Relaxed structures from a DFT study of Se on O's site in Si2ON2 (Cmc21)

They can include metastable forms and reference structures, such as a clean host or a free molecule. Learned potentials proposed many of the starting structures, and made any amorphous part.

A periodic cell (N64O31SeSi64, charge +1, atomic moments summing to 0.7 μB), relaxed in r2SCAN:
160
Lattice="-8.8846 0 9.712 8.8846 0 9.712 -8.8846 11.0019 0" pbc="T T T"
N -6.376 7.549 0.759
Si -1.581 4.66 2.424
Si -6.011 7.417 2.436
Si -7.298 10.181 2.429
Si -2.978 1.924 2.474
O -8.885 9.892 2.628
O -4.439 7.094 2.68
N -1.972 0.696 3.158
N 1.972 0.696 3.158
N -2.527 3.432 3.177
N -6.944 6.188 3.189
N -6.389 8.933 3.182
Si -1.575 0.83 4.837
Si 1.575 0.83 4.837
Si -6.016 3.585 4.847
Si -1.57 6.33 4.846
Si -2.872 3.584 4.859
Si -7.314 6.327 4.863
Si -11.755 9.078 4.858
Si -6.014 9.078 4.858
O 0 1.146 5.046
O -4.444 3.902 5.109
O -8.884 6.653 5.113
O -4.443 9.408 5.104
N -6.378 2.066 5.597
N -2.477 2.076 5.601
N 2.476 2.077 5.601
N -6.942 4.814 5.616
N -1.943 4.822 5.602
N -6.385 7.569 5.611
N -2.505 7.563 5.601
N -10.828 10.325 5.599
N -6.941 10.325 5.6
Si -5.946 1.946 7.245
Si -2.815 1.926 7.278
Si 2.814 1.926 7.278
Si -7.31 4.662 7.287
Si -1.566 4.679 7.272
Si 1.567 4.679 7.272
Si -11.749 7.418 7.284
Si -6.019 7.419 7.284
Si -2.874 7.405 7.272
Si -10.452 10.167 7.274
Si -7.318 10.167 7.274
Si -1.588 10.162 7.279
O -4.39 1.621 7.512
O 4.389 1.621 7.511
O -8.885 4.323 7.53
O 0 4.365 7.509
O -4.446 7.099 7.531
O -8.885 9.824 7.507
N -6.787 0.647 8.028
N 6.787 0.647 8.028
N -1.916 0.675 8.038
N 1.916 0.676 8.038
N -6.354 3.426 8.044
N -2.449 3.423 8.04
N 2.45 3.424 8.04
N -10.827 6.171 8.041
N -6.942 6.171 8.041
N -1.947 6.177 8.038
N 1.948 6.177 8.038
N -11.379 8.929 8.033
N -6.39 8.93 8.033
N -2.478 8.907 8.039
Si -6.966 0.818 9.71
Si -1.568 0.822 9.717
Si 1.568 0.823 9.717
Si 6.965 0.819 9.71
Si -5.902 3.615 9.703
Si -2.808 3.589 9.71
Si 2.808 3.59 9.711
Si 5.902 3.615 9.703
Si -10.462 6.306 9.715
Si -7.307 6.305 9.715
Si -1.559 6.329 9.707
Si 1.559 6.33 9.707
Si -14.879 9.033 9.703
Si -2.889 9.033 9.703
Si -11.74 9.07 9.707
Si -6.028 9.07 9.707
Se -8.885 2.005 9.779
O -4.358 4.033 9.914
O 4.358 4.035 9.914
O 0 6.722 9.936
O -13.319 9.394 9.939
O -4.449 9.395 9.939
O 0 1.158 9.981
O -8.884 6.59 9.979
N -6.07 2.052 10.472
N -2.508 2.064 10.471
N 2.508 2.064 10.471
N 6.069 2.053 10.472
N -10.859 4.787 10.464
N -6.91 4.787 10.464
N -1.867 4.812 10.468
N 1.867 4.813 10.468
N -2.508 7.548 10.471
N -11.38 7.558 10.464
N -6.389 7.558 10.464
N -15.783 10.308 10.465
N -10.827 10.315 10.467
N -6.942 10.315 10.467
N -1.986 10.308 10.465
Si -7.303 4.66 12.136
Si -11.752 7.419 12.138
Si -6.017 7.419 12.138
Si -2.874 7.417 12.148
Si -10.445 10.159 12.138
Si -7.324 10.159 12.138
Si -1.587 10.181 12.141
Si -5.907 1.924 12.186
Si -2.821 1.92 12.158
Si 2.821 1.92 12.158
Si -1.555 4.682 12.151
Si 1.555 4.683 12.151
O -8.885 4.321 12.358
O -4.445 7.094 12.393
O -8.885 9.787 12.376
O -4.368 1.57 12.526
O 4.368 1.57 12.526
O 0 4.349 12.45
N -1.877 0.681 12.893
N 1.878 0.681 12.892
N -6.357 3.432 12.889
N -2.487 3.442 12.891
N 2.488 3.443 12.891
N -10.818 6.176 12.884
N -6.951 6.176 12.884
N -1.94 6.188 12.901
N -11.393 8.933 12.89
N -6.377 8.933 12.89
N -2.496 8.933 12.894
Si -1.559 0.822 14.574
Si 1.56 0.822 14.574
Si -6.012 3.584 14.57
Si -2.868 3.584 14.559
Si -7.314 6.33 14.559
Si -1.57 6.327 14.575
Si -11.759 9.074 14.562
Si -6.009 9.075 14.562
O -4.439 3.901 14.821
O -8.884 6.659 14.811
O -4.441 9.408 14.816
O 0 1.159 14.882
N -2.506 2.065 15.309
N -6.941 4.823 15.314
N -1.942 4.814 15.327
N -6.379 7.564 15.313
N -2.499 7.568 15.323
N -10.819 10.308 15.319
N -6.949 10.308 15.319
Si -2.939 1.946 16.957
Si -1.575 4.662 16.999
Si -6.01 7.406 16.984
Si -7.297 10.162 16.992
O -4.439 7.098 17.243
O -8.885 9.977 17.282
N -2.531 3.426 17.756
N -6.406 8.908 17.751

A periodic cell (N32O15SeSi32, charge +1, atomic moments summing to 0.7 μB), relaxed in r2SCAN:
80
Lattice="8.8846 -5.5009 0 -8.8846 -5.5009 0 0 -5.5009 -9.712" pbc="T T T"
Si -1.569 -10.201 -9.71
Si 1.567 -10.202 -9.71
O -4.499 -12.552 -9.483
O 4.498 -12.544 -9.491
O -0.001 -9.891 -9.441
Se -0.001 -14.45 -9.071
N -6.959 -11.701 -8.96
N 6.96 -11.703 -8.96
N -2.493 -8.954 -8.956
N 2.49 -8.955 -8.955
N -6.173 -8.946 -8.958
N 6.178 -8.946 -8.959
N -1.967 -11.706 -8.947
N 1.966 -11.708 -8.948
Si -1.574 -11.83 -7.272
Si 1.573 -11.83 -7.272
Si -2.834 -9.08 -7.274
Si 2.833 -9.08 -7.274
Si -1.571 -6.319 -7.273
Si 1.571 -6.318 -7.273
Si -5.953 -9.078 -7.227
Si 5.953 -9.078 -7.227
O -0.001 -12.132 -7.015
O -4.396 -9.417 -6.986
O 4.396 -9.418 -6.991
O 0 -6.625 -7.028
N -2.506 -13.072 -6.527
N 2.505 -13.071 -6.527
N -6.903 -10.32 -6.529
N -1.921 -10.319 -6.524
N 1.921 -10.32 -6.524
N 6.903 -10.321 -6.529
N -2.489 -7.564 -6.533
N 2.49 -7.564 -6.534
Si -1.564 -10.17 -4.851
Si 1.564 -10.169 -4.851
Si -2.874 -7.418 -4.862
Si 2.874 -7.418 -4.863
Si -1.573 -4.678 -4.86
Si 1.573 -4.678 -4.86
Si -6.016 -7.422 -4.849
Si 6.017 -7.422 -4.848
O 0 -9.832 -4.577
O -4.445 -7.095 -4.611
O 4.445 -7.094 -4.61
O 0 -4.352 -4.641
N -1.935 -11.686 -4.106
N 1.936 -11.685 -4.106
N -6.396 -8.935 -4.105
N -2.51 -8.934 -4.111
N 2.51 -8.933 -4.111
N 6.396 -8.935 -4.106
N -1.944 -6.186 -4.104
N 1.944 -6.186 -4.104
Si -2.912 -9.068 -2.455
Si 2.911 -9.068 -2.454
Si -7.31 -6.338 -2.44
Si -1.568 -6.348 -2.435
Si 1.566 -6.348 -2.436
Si 7.311 -6.338 -2.439
Si -2.84 -3.596 -2.435
Si 2.839 -3.597 -2.435
O 0 -12.088 -2.157
O -4.472 -9.402 -2.18
O 4.471 -9.4 -2.18
O -0.001 -6.69 -2.193
N -2.026 -10.342 -1.691
N 2.025 -10.342 -1.691
N -6.426 -7.595 -1.676
N -2.524 -7.573 -1.675
N 2.52 -7.574 -1.675
N 6.427 -7.596 -1.676
N -1.932 -4.842 -1.67
N 1.929 -4.841 -1.67
Si -2.938 -7.38 -0.021
Si 2.938 -7.38 -0.023
Si -7.082 -4.698 -0.023
Si 7.086 -4.7 -0.024
Si -2.834 -1.957 -0.014
Si 2.833 -1.959 -0.013

A periodic cell (N32O15SeSi32, charge +2), relaxed in HSE06:
80
Lattice="8.8846 -5.5009 0 -8.8846 -5.5009 0 0 -5.5009 -9.712" pbc="T T T"
O 4.422 -12.686 -9.452
O -0.001 -9.846 -9.476
O -4.422 -12.695 -9.444
N -6.906 -11.72 -8.954
N 6.908 -11.72 -8.954
N -2.49 -8.954 -8.956
N 2.487 -8.956 -8.956
N -2.325 -14.395 -8.928
N 2.333 -14.396 -8.929
Se -0.016 -14.292 -8.903
N -1.942 -11.673 -8.941
N 1.938 -11.675 -8.941
Si -1.58 -11.788 -7.257
Si 1.578 -11.79 -7.257
Si -2.896 -9.079 -7.291
Si 2.895 -9.08 -7.292
Si -1.576 -6.349 -7.262
Si 1.576 -6.349 -7.261
O -4.486 -9.397 -7.152
O 4.486 -9.399 -7.157
Si -6.056 -9.074 -7.222
Si 6.056 -9.075 -7.221
O 0 -6.675 -7.096
O -0.001 -12.031 -6.989
N -2.466 -13.068 -6.516
N 2.464 -13.068 -6.515
N -6.949 -10.34 -6.515
N -2.003 -10.309 -6.508
N 2.003 -10.31 -6.509
N 6.949 -10.34 -6.514
N -2.524 -7.573 -6.535
N 2.524 -7.574 -6.535
Si -1.571 -10.161 -4.854
Si 1.571 -10.162 -4.855
Si -2.885 -7.415 -4.859
Si 2.885 -7.415 -4.859
Si -6.023 -7.419 -4.845
Si 6.023 -7.418 -4.845
Si -1.565 -4.678 -4.839
Si 1.565 -4.678 -4.839
O 0.001 -9.83 -4.631
O -4.454 -7.093 -4.614
O 4.454 -7.092 -4.614
O 0 -4.347 -4.595
N -1.927 -11.682 -4.103
N 1.927 -11.682 -4.102
N -6.384 -8.937 -4.103
N -2.504 -8.924 -4.105
N 2.505 -8.924 -4.107
N 6.383 -8.936 -4.103
N -1.949 -6.187 -4.104
N 1.948 -6.188 -4.104
Si -2.892 -9.061 -2.456
Si 2.892 -9.059 -2.458
Si -7.317 -6.367 -2.447
Si 7.317 -6.366 -2.448
Si -1.563 -6.334 -2.441
Si 1.561 -6.335 -2.442
Si -2.872 -3.601 -2.437
Si 2.872 -3.602 -2.437
O -4.441 -9.412 -2.16
O 4.44 -9.41 -2.159
O -0.001 -6.665 -2.189
O 0 -12.129 -2.139
N -1.976 -10.34 -1.696
N 1.977 -10.34 -1.697
N -6.383 -7.588 -1.678
N -2.493 -7.576 -1.675
N 2.489 -7.577 -1.675
N 6.385 -7.588 -1.678
N -1.952 -4.837 -1.673
N 1.95 -4.837 -1.674
Si -7.08 -4.778 -0.051
Si 7.098 -4.779 -0.052
Si -2.848 -7.37 -0.024
Si 2.847 -7.372 -0.024
Si -1.56 -4.675 -0.01
Si 1.558 -4.677 -0.011
Si -2.89 -1.99 -0.017
Si 2.89 -1.994 -0.017

A periodic cell (N32O15SeSi32, charge +1, net moment 1 μB), relaxed in HSE06:
80
Lattice="8.8846 -5.5009 0 -8.8846 -5.5009 0 0 -5.5009 -9.712" pbc="T T T"
Se 0 -14.449 -9.694
Si -1.573 -10.215 -9.695
Si 1.572 -10.216 -9.696
O -4.53 -12.498 -9.526
O 4.531 -12.495 -9.528
O 0 -9.928 -9.42
N 6.974 -11.687 -8.95
N -6.974 -11.687 -8.949
N -1.989 -11.721 -8.945
N 1.987 -11.721 -8.944
N -6.08 -8.953 -8.936
N -2.487 -8.955 -8.939
N 2.485 -8.955 -8.939
N 6.082 -8.953 -8.935
Si -1.572 -11.856 -7.277
Si 1.572 -11.857 -7.275
Si -2.813 -9.09 -7.252
Si 2.812 -9.09 -7.253
Si -1.571 -6.307 -7.265
Si 1.571 -6.307 -7.264
Si -5.902 -9.075 -7.225
Si 5.902 -9.076 -7.224
O -0.001 -12.238 -7.088
O 0 -6.592 -7.013
O -4.361 -9.424 -6.894
O 4.36 -9.425 -6.896
N -2.531 -13.069 -6.522
N 2.531 -13.07 -6.52
N -6.902 -10.303 -6.54
N -1.87 -10.33 -6.524
N 1.87 -10.33 -6.525
N 6.903 -10.303 -6.539
N -2.47 -7.565 -6.526
N 2.47 -7.565 -6.524
Si -2.871 -7.418 -4.86
Si 2.871 -7.418 -4.858
Si -1.574 -4.672 -4.865
Si 1.574 -4.673 -4.866
Si -1.558 -10.176 -4.842
Si 1.558 -10.177 -4.842
Si -6.011 -7.421 -4.842
Si 6.011 -7.422 -4.843
O 0 -4.364 -4.658
O -4.44 -7.106 -4.598
O 4.441 -7.107 -4.597
O 0 -9.844 -4.539
N -1.942 -11.685 -4.096
N 1.941 -11.686 -4.094
N -6.418 -8.926 -4.099
N -2.504 -8.933 -4.107
N 2.503 -8.933 -4.109
N 6.418 -8.925 -4.098
N -1.95 -6.178 -4.101
N 1.95 -6.178 -4.099
Si -2.945 -9.062 -2.461
Si 2.944 -9.061 -2.462
Si -1.572 -6.354 -2.431
Si 1.571 -6.356 -2.43
Si -7.303 -6.323 -2.427
Si 7.302 -6.323 -2.429
Si -2.806 -3.594 -2.429
Si 2.805 -3.594 -2.429
O -0.001 -11.98 -2.152
O -4.504 -9.369 -2.194
O 4.503 -9.368 -2.195
O -0.001 -6.707 -2.206
N -2.11 -10.355 -1.672
N 2.111 -10.354 -1.672
N -6.483 -7.611 -1.655
N -2.524 -7.584 -1.662
N 2.523 -7.585 -1.66
N 6.482 -7.611 -1.656
N 1.918 -4.85 -1.66
N -1.919 -4.85 -1.659
Si -2.978 -7.399 -0.004
Si 2.979 -7.398 -0.003
Si -6.972 -4.677 0.001
Si 6.973 -4.676 0.001
Si -2.812 -1.956 -0.002
Si 2.812 -1.956 0

A periodic cell (N32O15SeSi32), relaxed in HSE06:
80
Lattice="8.8846 -5.5009 0 -8.8846 -5.5009 0 0 -5.5009 -9.712" pbc="T T T"
Si -1.577 -10.214 -9.698
Si 1.576 -10.214 -9.699
Si -7.073 -10.147 -9.707
Si 7.073 -10.148 -9.707
O -4.517 -12.484 -9.535
O 4.517 -12.482 -9.538
O 0 -9.921 -9.432
Se 0 -14.527 -9.161
N -6.964 -11.689 -8.963
N 6.964 -11.69 -8.963
N -6.042 -8.97 -8.968
N 6.043 -8.971 -8.968
N -1.986 -11.719 -8.947
N 1.985 -11.719 -8.946
N -2.492 -8.95 -8.947
N 2.49 -8.95 -8.947
Si -1.573 -11.851 -7.28
Si 1.572 -11.851 -7.279
Si -5.906 -9.077 -7.256
Si -2.817 -9.08 -7.26
Si 2.816 -9.079 -7.261
Si 5.906 -9.078 -7.256
Si -1.57 -6.296 -7.286
Si 1.569 -6.296 -7.286
O 0 -12.161 -7.029
O 0 -6.576 -7.013
O -4.364 -9.397 -6.894
O 4.362 -9.397 -6.895
N -2.519 -13.077 -6.531
N 2.518 -13.076 -6.531
N -6.865 -10.316 -6.534
N -1.896 -10.329 -6.528
N 1.895 -10.329 -6.528
N 6.865 -10.317 -6.533
N -2.453 -7.564 -6.53
N 2.453 -7.564 -6.529
Si -6.015 -7.428 -4.854
Si -2.865 -7.423 -4.865
Si 2.865 -7.422 -4.865
Si 6.015 -7.428 -4.854
Si -1.58 -4.679 -4.875
Si 1.58 -4.679 -4.875
Si -1.564 -10.179 -4.849
Si 1.564 -10.179 -4.849
O 0 -4.378 -4.685
O 0 -9.855 -4.567
O -4.439 -7.117 -4.62
O 4.44 -7.116 -4.62
N -1.953 -11.685 -4.1
N 1.953 -11.685 -4.1
N -6.425 -8.927 -4.101
N -2.496 -8.933 -4.108
N 2.496 -8.932 -4.109
N 6.424 -8.927 -4.1
N -1.955 -6.18 -4.098
N 1.955 -6.18 -4.097
Si -2.922 -9.076 -2.452
Si 2.921 -9.075 -2.452
Si -1.573 -6.357 -2.428
Si 1.572 -6.357 -2.427
Si -7.301 -6.318 -2.426
Si 7.302 -6.319 -2.427
Si -2.817 -3.593 -2.432
Si 2.817 -3.592 -2.433
O 0 -12.036 -2.182
O -4.492 -9.378 -2.217
O 4.491 -9.377 -2.216
O -0.001 -6.691 -2.211
N -2.076 -10.352 -1.672
N 2.076 -10.352 -1.672
N -6.464 -7.607 -1.664
N -2.527 -7.583 -1.67
N 2.526 -7.583 -1.669
N 6.465 -7.608 -1.665
N -1.928 -4.848 -1.662
N 1.927 -4.848 -1.663
Si -2.969 -7.415 -0.008
Si 2.969 -7.414 -0.008
Si -2.825 -1.941 -0.008
Si 2.825 -1.94 -0.007

A periodic cell (N32O15SeSi32, charge -1, net moment 1 μB), relaxed in HSE06:
80
Lattice="8.8846 -5.5009 0 -8.8846 -5.5009 0 0 -5.5009 -9.712" pbc="T T T"
Si -1.56 -10.197 -9.694
Si 1.605 -10.224 -9.704
O -4.527 -12.425 -9.554
Si 7.11 -10.08 -9.649
O 4.485 -12.551 -9.534
O 0.024 -9.922 -9.444
N -6.991 -11.719 -8.961
N 1.982 -11.739 -8.959
N -6.148 -9.032 -9.024
N 2.525 -8.96 -8.96
N 5.917 -8.975 -8.996
N -1.998 -11.694 -8.946
N 6.93 -11.656 -8.95
N -2.458 -8.923 -8.948
Se -0.151 -14.441 -8.702
Si -1.56 -11.857 -7.287
Si 1.591 -11.856 -7.288
Si -5.946 -9.12 -7.327
Si -2.826 -9.078 -7.272
Si 2.839 -9.075 -7.27
Si 5.918 -9.05 -7.269
Si -1.588 -6.282 -7.28
Si 1.552 -6.314 -7.302
O 0.016 -12.07 -6.969
O -4.384 -9.398 -6.978
O -0.022 -6.574 -6.993
O 4.377 -9.353 -6.862
N 2.51 -13.115 -6.561
N -2.522 -13.053 -6.516
N -6.852 -10.353 -6.53
N -1.915 -10.327 -6.527
N 1.948 -10.343 -6.543
N 6.814 -10.323 -6.505
N -2.461 -7.567 -6.527
N 2.43 -7.58 -6.527
Si -1.547 -10.169 -4.859
Si 1.595 -10.202 -4.869
Si -6.008 -7.468 -4.887
Si -2.854 -7.419 -4.862
Si 2.862 -7.44 -4.872
Si -1.588 -4.664 -4.871
Si 1.584 -4.703 -4.884
Si 6.014 -7.4 -4.842
O 0.002 -4.385 -4.697
O 0.027 -9.867 -4.602
O -4.436 -7.149 -4.635
O 4.433 -7.104 -4.614
N -1.963 -11.652 -4.078
N 1.967 -11.722 -4.143
N -6.405 -8.96 -4.109
N 2.526 -8.957 -4.124
N -2.45 -8.913 -4.095
N 6.449 -8.894 -4.088
N -1.967 -6.162 -4.087
N 1.94 -6.205 -4.101
Si 2.939 -9.109 -2.458
Si -7.262 -6.343 -2.461
Si -2.875 -9.065 -2.434
Si 1.575 -6.375 -2.43
Si -1.577 -6.335 -2.418
Si 7.345 -6.286 -2.409
Si -2.792 -3.552 -2.421
Si 2.854 -3.615 -2.44
O 0.034 -12.093 -2.248
O -4.448 -9.412 -2.241
O 4.523 -9.333 -2.214
O -0.005 -6.68 -2.205
N 2.135 -10.401 -1.724
N -6.436 -7.634 -1.678
N -2.533 -7.557 -1.664
N 2.505 -7.614 -1.687
N 6.478 -7.562 -1.653
N 1.958 -4.869 -1.669
N -1.907 -4.818 -1.661
N -1.966 -10.297 -1.642
Si -7.329 -4.676 -0.06
Si 2.928 -7.481 -0.017
Si -2.99 -7.4 0
Si -2.834 -1.916 0
Si 2.823 -1.922 -0.009

A periodic cell (N32O15SeSi32, charge -2), relaxed in HSE06:
80
Lattice="8.8846 -5.5009 0 -8.8846 -5.5009 0 0 -5.5009 -9.712" pbc="T T T"
Si -1.229 -15.632 -9.698
Si 1.233 -15.637 -9.705
Si -2.808 -7.375 -9.711
O -4.493 -12.552 -9.484
O 4.492 -12.557 -9.486
O 0.001 -9.91 -9.482
N -2.624 -14.516 -9.081
N 2.617 -14.518 -9.082
N -7.055 -11.684 -8.962
N -1.982 -11.703 -8.967
N 1.981 -11.706 -8.969
N 7.053 -11.68 -8.961
N -2.466 -8.918 -8.972
N 2.469 -8.92 -8.974
Se -0.005 -14.581 -7.926
Si -6.034 -9.107 -7.369
Si 6.033 -9.104 -7.367
Si -1.585 -11.824 -7.298
Si 1.584 -11.826 -7.299
Si -2.873 -9.062 -7.307
Si 2.873 -9.063 -7.308
Si -1.558 -6.308 -7.28
Si 1.554 -6.31 -7.281
O -4.444 -9.31 -7.094
O 4.443 -9.307 -7.087
O 0 -11.86 -6.974
O -0.002 -6.609 -6.896
N -2.463 -13.1 -6.552
N 2.46 -13.104 -6.554
N -6.736 -10.408 -6.469
N 6.732 -10.407 -6.466
N -2.037 -10.337 -6.53
N 2.037 -10.34 -6.532
N -2.45 -7.591 -6.53
N 2.447 -7.593 -6.531
Si -1.587 -10.178 -4.88
Si 1.588 -10.181 -4.882
Si -6.029 -7.444 -4.889
Si -2.863 -7.436 -4.87
Si 2.863 -7.438 -4.871
Si 6.028 -7.44 -4.887
Si -1.6 -4.696 -4.869
Si 1.598 -4.698 -4.871
O 0.001 -9.865 -4.692
O -4.448 -7.138 -4.662
O 4.447 -7.136 -4.661
O 0 -4.42 -4.688
N -1.965 -11.683 -4.122
N 1.963 -11.687 -4.125
N -6.422 -8.928 -4.093
N -2.482 -8.932 -4.097
N 2.485 -8.936 -4.1
N 6.423 -8.924 -4.091
N -1.965 -6.191 -4.085
N 1.962 -6.195 -4.086
Si -2.852 -9.103 -2.412
Si 2.854 -9.105 -2.415
Si -7.319 -6.31 -2.447
Si -1.583 -6.336 -2.422
Si 1.581 -6.339 -2.423
Si 7.321 -6.306 -2.444
Si -2.861 -3.563 -2.426
Si 2.864 -3.567 -2.428
O 0.001 -12.205 -2.281
O -4.447 -9.396 -2.22
O 4.449 -9.392 -2.22
O -0.001 -6.647 -2.188
N -1.903 -10.315 -1.689
N 1.91 -10.32 -1.692
N -6.407 -7.563 -1.681
N -2.519 -7.565 -1.684
N 2.516 -7.568 -1.685
N 6.409 -7.559 -1.679
N -1.949 -4.82 -1.675
N 1.951 -4.823 -1.676
Si -2.928 -7.467 -0.01
Si 2.926 -7.47 -0.012
Si -1.583 -4.693 -0.001
Si 1.585 -4.695 -0.002
Si 2.809 -1.876 0

A periodic cell (N32O15SeSi32, charge -3, net moment 1 μB), relaxed in HSE06:
80
Lattice="8.8846 -5.5009 0 -8.8846 -5.5009 0 0 -5.5009 -9.712" pbc="T T T"
Si -1.348 -15.607 -9.709
Si 1.349 -15.604 -9.707
Si -1.602 -10.21 -9.699
Si 1.6 -10.209 -9.699
O -4.498 -12.544 -9.553
O 4.498 -12.538 -9.559
O -0.001 -9.955 -9.478
N -6.995 -11.685 -8.964
N 6.996 -11.687 -8.966
N -6.152 -9.006 -9.033
N 6.156 -9.009 -9.034
N -2.476 -8.918 -8.969
N 2.471 -8.917 -8.969
N -2.07 -11.656 -8.947
N 2.07 -11.654 -8.945
Se 0.002 -13.704 -8.329
Si -1.444 -12.004 -7.304
Si 1.445 -12.004 -7.302
Si -5.968 -9.093 -7.337
Si -2.841 -9.125 -7.294
Si 2.839 -9.123 -7.294
Si 5.969 -9.094 -7.337
Si -1.576 -6.326 -7.304
Si 1.575 -6.325 -7.303
O -4.406 -9.404 -7
O 4.406 -9.4 -7.003
O -0.001 -6.588 -6.983
N -1.963 -10.382 -6.571
N 1.965 -10.382 -6.571
N -2.56 -13.104 -6.527
N 2.562 -13.103 -6.526
O 0.001 -11.813 -6.464
N -6.851 -10.355 -6.528
N 6.849 -10.356 -6.528
N -2.459 -7.602 -6.538
N 2.458 -7.6 -6.536
Si -1.553 -10.221 -4.922
Si 1.553 -10.22 -4.922
Si -2.844 -7.463 -4.87
Si 2.844 -7.462 -4.869
Si -5.993 -7.44 -4.874
Si 5.993 -7.442 -4.876
Si -1.589 -4.689 -4.887
Si 1.589 -4.688 -4.887
O 0 -4.383 -4.686
O 0 -9.838 -4.584
O -4.415 -7.144 -4.595
O 4.415 -7.144 -4.596
N -1.979 -11.698 -4.119
N 1.98 -11.697 -4.117
N -2.473 -8.966 -4.12
N 2.471 -8.964 -4.12
N -6.405 -8.942 -4.101
N 6.404 -8.944 -4.101
N -1.944 -6.197 -4.108
N 1.945 -6.195 -4.106
Si -7.31 -6.317 -2.452
Si 7.309 -6.319 -2.454
Si -2.854 -9.111 -2.439
Si 2.851 -9.109 -2.439
Si -1.583 -6.346 -2.43
Si 1.581 -6.345 -2.429
Si -2.859 -3.583 -2.433
Si 2.858 -3.581 -2.432
O 0 -12.172 -2.272
O -4.449 -9.392 -2.23
O 4.446 -9.392 -2.231
O -0.001 -6.647 -2.215
N -1.946 -10.34 -1.693
N 1.943 -10.338 -1.692
N -6.43 -7.586 -1.683
N -2.506 -7.586 -1.688
N 2.504 -7.585 -1.686
N 6.43 -7.588 -1.685
N -1.949 -4.834 -1.679
N 1.947 -4.832 -1.679
Si -2.927 -7.448 -0.002
Si 2.928 -7.446 -0.001
Si -2.818 -1.894 -0.009
Si 2.817 -1.893 -0.008

A periodic cell (N32O15SeSi32, charge -4), relaxed in HSE06:
80
Lattice="8.8846 -5.5009 0 -8.8846 -5.5009 0 0 -5.5009 -9.712" pbc="T T T"
Si -1.395 -15.537 -9.699
Si 1.395 -15.537 -9.693
Si 2.973 -12.936 -9.711
Si -1.611 -10.228 -9.692
Si 1.607 -10.228 -9.689
O -4.533 -12.483 -9.633
O 4.533 -12.476 -9.643
O -0.002 -9.989 -9.468
N -6.985 -11.685 -8.961
N 6.985 -11.685 -8.963
N -6.004 -8.977 -9
N 6.013 -8.98 -9.004
N -2.477 -8.921 -8.97
N 2.472 -8.922 -8.968
N -2.114 -11.654 -8.944
N 2.113 -11.653 -8.94
Se 0.003 -13.677 -8.428
Si -1.405 -12.056 -7.309
Si 1.409 -12.058 -7.306
Si -5.9 -9.078 -7.319
Si -2.805 -9.133 -7.285
Si 2.804 -9.132 -7.285
Si 5.904 -9.078 -7.322
Si -1.578 -6.305 -7.316
Si 1.578 -6.305 -7.314
O -0.001 -6.544 -6.973
O -4.356 -9.425 -6.912
O 4.357 -9.419 -6.919
N -1.894 -10.382 -6.588
N 1.899 -10.383 -6.584
N -6.826 -10.341 -6.535
N 6.825 -10.342 -6.536
N -6.291 -7.593 -6.518
N -2.438 -7.598 -6.538
N 2.436 -7.598 -6.535
N 6.294 -7.593 -6.521
O 0.002 -11.915 -6.359
Si -1.541 -10.235 -4.926
Si 1.542 -10.235 -4.924
Si -2.837 -7.47 -4.875
Si 2.836 -7.469 -4.873
Si -5.987 -7.443 -4.869
Si 5.988 -7.444 -4.872
Si -1.592 -4.693 -4.901
Si 1.592 -4.692 -4.9
O 0 -4.397 -4.711
O -4.406 -7.156 -4.58
O 4.407 -7.156 -4.583
O 0 -9.847 -4.547
N -1.994 -11.7 -4.12
N 1.995 -11.699 -4.116
N -2.471 -8.974 -4.131
N 2.469 -8.972 -4.129
N -6.424 -8.944 -4.103
N 6.421 -8.945 -4.105
N -1.944 -6.199 -4.111
N 1.944 -6.198 -4.108
Si -2.881 -9.117 -2.452
Si 7.297 -6.303 -2.452
Si 2.877 -9.115 -2.449
Si -1.585 -6.363 -2.429
Si 1.583 -6.363 -2.428
Si -7.299 -6.301 -2.449
Si -2.825 -3.586 -2.436
Si 2.822 -3.585 -2.434
O -0.001 -12.102 -2.29
O -4.481 -9.369 -2.254
O 4.478 -9.367 -2.254
O -0.001 -6.67 -2.23
N -2.038 -10.362 -1.695
N 2.034 -10.36 -1.693
N -6.485 -7.609 -1.68
N -2.517 -7.596 -1.692
N 2.513 -7.595 -1.688
N 6.486 -7.611 -1.682
N -1.935 -4.847 -1.68
N 1.933 -4.846 -1.678
Si -2.972 -7.437 -0.001
Si -2.797 -1.89 -0.016
Si 2.796 -1.892 -0.013
